Relaxed structures: MoN

Shear strain was applied to MoN between [11-20] and [1-100]. The strain is the decrease of the right angle between them, in hundredths of a radian. Only the atoms relaxed in the strained cells.

MoN (P63/mmc), +1.5% shear strain between [11-20] and [1-100], relaxed in PBE (VASP):
{"group": "P2_1/m", "cell": {"a": 2.841, "b": 11.414, "c": 2.86, "beta": 119.35}, "sites": [["Mo", "2a", 0, 0, 0], ["Mo", "2e", 0.0001, 0.25, 0.0017], ["N", "4f", 0.3333, 0.6294, 0.6638]]}

MoN (P63/mmc), +3% shear strain between [11-20] and [1-100], relaxed in PBE (VASP):
{"group": "P2_1/m", "cell": {"a": 2.823, "b": 11.414, "c": 2.86, "beta": 118.71}, "sites": [["Mo", "2a", 0, 0, 0], ["Mo", "2e", 0.0005, 0.25, 0.0035], ["N", "4f", 0.3332, 0.6293, 0.6609]]}

MoN (P63/mmc), +4.5% shear strain between [11-20] and [1-100], relaxed in PBE (VASP):
{"group": "P2_1/m", "cell": {"a": 2.804, "b": 11.414, "c": 2.86, "beta": 118.05}, "sites": [["Mo", "2a", 0, 0, 0], ["Mo", "2e", 0.0009, 0.25, 0.0052], ["N", "4f", 0.3332, 0.6293, 0.6582]]}
